Trigonal Y2Zn6Sn from first principles

This crystal was derived from Y2Zn6In (P-3m1) by replacing In by Sn.

The geometry is from r2SCAN (our DFT code, 500 eV cutoff) under symmetry constraints. Values from PBEsol (our DFT code) and the machine-learned potential PET-MAD-S 1.6 follow a separate relaxation.

Computing times, on virtual CPUs of a shared Intel Xeon server
Method | k-points | One run
r2SCAN (our DFT code) | 7×7×6 | 1.9 min on 1 CPU
r2SCAN (GPAW) | 7×7×6 | not given
PBEsol (our DFT code) | 7×7×6 | 80 s on 1 CPU
r2SCAN+SOC (our DFT code) | 7×7×6 | 2.2 min on 2 CPUs
HSE06 (our DFT code) | 7×7×6 | 81 s on 8 CPUs
HISS (our DFT code) | 7×7×6 | 92 s on 8 CPUs
PET-MAD-S 1.6 | n/a | under 1 s on 1 CPU
One run is the wall time to compute the 9-atom cell from scratch, at fixed geometry with those k-points, plus any analysis of its bands, orbitals and charges, which differs between methods.

The resistivity is only the part that phonons cause in a perfect, ordered crystal, by the Boltzmann equation with harmonic phonons and no thermal expansion. In tests, half of 74 compounds measured 1.1 to 2 times r2SCAN's value, or 1.2 to 2.1 times PBEsol's, in part from their defects. A quarter measured more, carbides often several times as much, and a few about a third less than was computed. The mean over directions is the inverse of the mean conductivity, and is near a polycrystal's value.

The crystal is trigonal (P-3m1). Its primitive cell in extended XYZ format, in Å:
9
Lattice="5.7434 0 0 -2.8717 4.9739 0 0 0 5.8638" pbc="T T T"
Zn -1.29 4.061 3.808
Zn 4.162 0.913 2.056
Zn 0 1.826 3.808
Zn 2.872 3.148 2.056
Zn 1.29 4.061 3.808
Zn 1.581 0.913 2.056
Y 0 3.316 0.851
Y 2.872 1.658 5.013
Sn 0 0 0

Formation energy (eV/atom): r2SCAN gives −0.353, PBEsol gives −0.344, PET-MAD-S 1.6 gives −0.399
Volume per atom (Å³): r2SCAN gives 18.61, PBEsol gives 18.14, PET-MAD-S 1.6 gives 18.59
Resistivity from phonons at 300 K (mean over directions), in μΩ cm: PBEsol gives 35.5
Bulk modulus (GPa): PBEsol gives 83, PET-MAD-S 1.6 gives 74

It has no band gap in r2SCAN, and the states at the Fermi level are mainly Y d and Zn p. It has none in HSE06 or HISS either.

At 0 K, PBEsol finds no imaginary vibration in a supercell of 72 atoms.